Relaxed structures: CdZn4Se5

In CdZn4Se5, one Se atom in 15 (site 5 of 5) was replaced by P, S or I. All runs used one cell of 30 atoms, in which the atoms and the lattice relaxed.

CdZn4Se5 (Cm), relaxed in r2SCAN (VASP):
{"group": "Cm", "cell": {"a": 7.036, "b": 4.062, "c": 16.874, "beta": 98.0}, "sites": [["Cd", "2a", 0.0009, 0, 0.0035], ["Se", "2a", 0.0541, 0, 0.1615], ["Se", "2a", 0.1453, 0.5, 0.9368], ["Se", "2a", 0.2478, 0, 0.7436], ["Se", "2a", 0.3497, 0.5, 0.5495], ["Se", "2a", 0.452, 0, 0.3557], ["Zn", "2a", 0.0968, 0.5, 0.7907], ["Zn", "2a", 0.1988, 0, 0.5968], ["Zn", "2a", 0.3012, 0.5, 0.4029], ["Zn", "2a", 0.4034, 0, 0.2091]]}

P substituting for Se (site 5 of 5) in CdZn4Se5 (Cm), 1 in 15, spin-polarized, relaxed in r2SCAN (VASP):
30
Lattice="-6.0595 -3.4985 -0.0065 6.0612 -3.5014 0.0032 2.0332 1.1739 16.7233" pbc="T T T"
Cd -1.891 -3.425 0.039
Cd 1.917 -3.432 0.032
Cd 0.008 -0.124 0.032
Se -1.999 -3.488 2.681
Se 2.048 -3.49 2.679
Se 6.083 -3.483 2.682
Zn 0.026 -4.648 3.485
Zn -1.992 -1.154 3.485
Zn 2.038 -1.157 3.482
Se -0.002 -4.669 5.936
Se -2.023 -1.168 5.936
Se 2.017 -1.169 5.935
Zn -4.048 -2.338 6.733
Zn -0.007 -2.338 6.736
Zn 4.032 -2.339 6.739
Se -4.042 -2.335 9.184
Se -0.001 -2.334 9.187
Se 4.037 -2.335 9.19
Zn -2.024 -3.502 9.991
Zn 2.017 -3.504 9.997
Zn 6.056 -3.503 10
Se -2.022 -3.501 12.436
Se 2.021 -3.497 12.441
Se 0.003 -0.001 12.441
Zn -0.002 -4.667 13.23
Zn -2.022 -1.168 13.23
Zn 2.018 -1.169 13.317
P 2.048 -1.151 15.619
Se 0.024 -4.646 15.688
Se -1.991 -1.156 15.688

P substituting for Se (site 5 of 5) in CdZn4Se5 (Cm), 1 in 15, spin-polarized, relaxed in PBEsol (VASP):
30
Lattice="-6.0299 -3.4814 -0.0041 6.0323 -3.4855 0.0021 2.0184 1.1653 16.6118" pbc="T T T"
Cd -1.895 -3.417 0.035
Cd 1.894 -3.424 0.031
Cd -0.007 -0.132 0.031
Se -2.009 -3.483 2.659
Se 2.023 -3.485 2.657
Se 6.037 -3.475 2.659
Zn 0.007 -4.633 3.454
Zn -1.997 -1.162 3.454
Zn 2.006 -1.165 3.453
Se 0.006 -4.642 5.896
Se -2.006 -1.158 5.896
Se 2.015 -1.16 5.896
Zn -4.017 -2.32 6.687
Zn 0.004 -2.32 6.69
Zn 4.024 -2.322 6.691
Se -4.014 -2.319 9.126
Se 0.008 -2.318 9.13
Se 4.026 -2.32 9.13
Zn -2.004 -3.48 9.925
Zn 2.017 -3.483 9.928
Zn 6.036 -3.482 9.93
Se -2.01 -3.483 12.36
Se 2.016 -3.477 12.363
Se 0.009 0 12.363
Zn 0.005 -4.642 13.148
Zn -2.006 -1.159 13.148
Zn 2.014 -1.16 13.232
P 2.021 -1.156 15.524
Se 0.007 -4.636 15.593
Se -2 -1.16 15.593

S substituting for Se (site 5 of 5) in CdZn4Se5 (Cm), 1 in 15, relaxed in r2SCAN (VASP):
30
Lattice="-6.0793 -3.5099 -0.0009 6.0793 -3.5099 0.0005 2.0283 1.171 16.6321" pbc="T T T"
Cd -1.961 -3.472 0.013
Cd 1.964 -3.472 0.014
Cd 0.002 -0.073 0.014
Se -2.021 -3.507 2.654
Se 2.02 -3.506 2.655
Se 0 -0.008 2.655
Zn -0.001 -4.682 3.45
Zn 4.05 -4.679 3.451
Zn 2.027 -1.17 3.455
Se 0.002 -4.682 5.902
Se 4.052 -4.677 5.902
Se 2.027 -1.169 5.906
Zn -4.049 -2.339 6.7
Zn -0.004 -2.342 6.699
Zn 4.056 -2.337 6.701
Se 2.025 -5.845 9.152
Se -0.007 -2.344 9.15
Se 4.056 -2.343 9.152
Zn -2.037 -3.516 9.951
Zn 2.024 -3.501 9.95
Zn 0.007 -0.007 9.95
Se -2.033 -3.514 12.399
Se 2.029 -3.496 12.398
Se 0.013 -0.005 12.398
Zn 0.004 -4.679 13.162
Zn 4.055 -4.677 13.162
Zn 2.031 -1.167 13.239
Se 0.004 -4.678 15.597
Se -2.023 -1.168 15.597
S 2.03 -1.168 15.572

S substituting for Se (site 5 of 5) in CdZn4Se5 (Cm), 1 in 15, relaxed in PBEsol (VASP):
30
Lattice="-6.0493 -3.4926 -0.0013 6.0496 -3.4931 0.0007 2.0192 1.1658 16.535" pbc="T T T"
Cd -1.954 -3.457 0.014
Cd 1.954 -3.457 0.014
Cd 0 -0.072 0.014
Se -2.011 -3.489 2.636
Se 2.011 -3.489 2.636
Se 0.001 -0.007 2.636
Zn 0.001 -4.659 3.426
Zn 4.032 -4.656 3.427
Zn 2.018 -1.163 3.43
Se 0 -4.66 5.867
Se 4.03 -4.656 5.867
Se 2.018 -1.164 5.871
Zn 2.016 -5.821 6.661
Zn -0.002 -2.33 6.654
Zn 4.033 -2.33 6.661
Se 2.02 -5.814 9.1
Se -0.002 -2.329 9.095
Se 4.041 -2.33 9.1
Zn -2.02 -3.495 9.889
Zn 2.019 -3.482 9.889
Zn 0.011 -0.003 9.889
Se -2.026 -3.498 12.328
Se 2.019 -3.477 12.328
Se 0.015 -0.006 12.328
Zn 0.002 -4.656 13.082
Zn -2.014 -1.163 13.082
Zn 2.019 -1.163 13.175
Se 0.003 -4.655 15.509
Se -2.013 -1.162 15.509
S 2.019 -1.163 15.494

I substituting for Se (site 5 of 5) in CdZn4Se5 (Cm), 1 in 15, spin-polarized, relaxed in r2SCAN (VASP):
30
Lattice="-6.1037 -3.524 0.0019 6.1045 -3.5253 -0.001 2.0307 1.1724 17.1281" pbc="T T T"
Cd 0.002 -6.738 0.234
Cd -2.309 -3.683 0.231
Cd 2.305 -3.68 0.233
Se -2.03 -3.522 2.863
Se 2.027 -3.524 2.865
Se -0.003 -0.007 2.865
Zn -0.003 -4.713 3.682
Zn 4.056 -4.697 3.681
Zn 2.045 -1.169 3.678
Se -0.002 -4.701 6.139
Se -2.037 -1.176 6.139
Se 2.031 -1.177 6.136
Zn -4.071 -2.352 6.925
Zn -0.004 -2.352 6.922
Zn 4.067 -2.35 6.923
Se -4.072 -2.356 9.386
Se 0.003 -2.348 9.386
Se 4.063 -2.349 9.385
Zn -2.028 -3.521 10.16
Zn 2.032 -3.536 10.163
Zn 6.093 -3.522 10.162
Se -2.017 -3.515 12.636
Se 2.037 -3.546 12.637
Se 6.087 -3.514 12.636
Zn 2.034 -1.175 13.201
Zn 0.001 -4.696 13.467
Zn -2.032 -1.176 13.467
Se -0.002 -4.703 15.947
Se 4.066 -4.7 15.946
I 2.03 -1.178 15.999

I substituting for Se (site 5 of 5) in CdZn4Se5 (Cm), 1 in 15, spin-polarized, relaxed in PBEsol (VASP):
30
Lattice="-6.0985 -3.521 0.001 6.0988 -3.5215 -0.0005 2.0309 1.1726 16.8909" pbc="T T T"
Cd 0 -6.771 0.221
Cd -2.268 -3.657 0.219
Cd 2.268 -3.657 0.22
Se -2.028 -3.519 2.81
Se 2.027 -3.52 2.811
Se -0.002 -0.006 2.811
Zn -0.001 -4.707 3.596
Zn 4.055 -4.69 3.595
Zn 2.041 -1.169 3.592
Se -0.003 -4.696 6.045
Se -2.035 -1.176 6.045
Se 2.029 -1.176 6.04
Zn -4.07 -2.351 6.815
Zn -0.003 -2.349 6.817
Zn 4.061 -2.35 6.814
Se -4.063 -2.353 9.266
Se 0.009 -2.343 9.267
Se 4.062 -2.343 9.265
Zn -2.019 -3.513 10.03
Zn 2.037 -3.531 10.029
Zn 6.092 -3.513 10.029
Se -2.01 -3.508 12.498
Se 2.032 -3.55 12.497
Se 6.074 -3.508 12.497
Zn 2.031 -1.175 12.989
Zn -0.001 -4.696 13.281
Zn -2.034 -1.175 13.281
Se -0.002 -4.696 15.768
Se -2.035 -1.174 15.768
I 2.031 -1.175 15.789
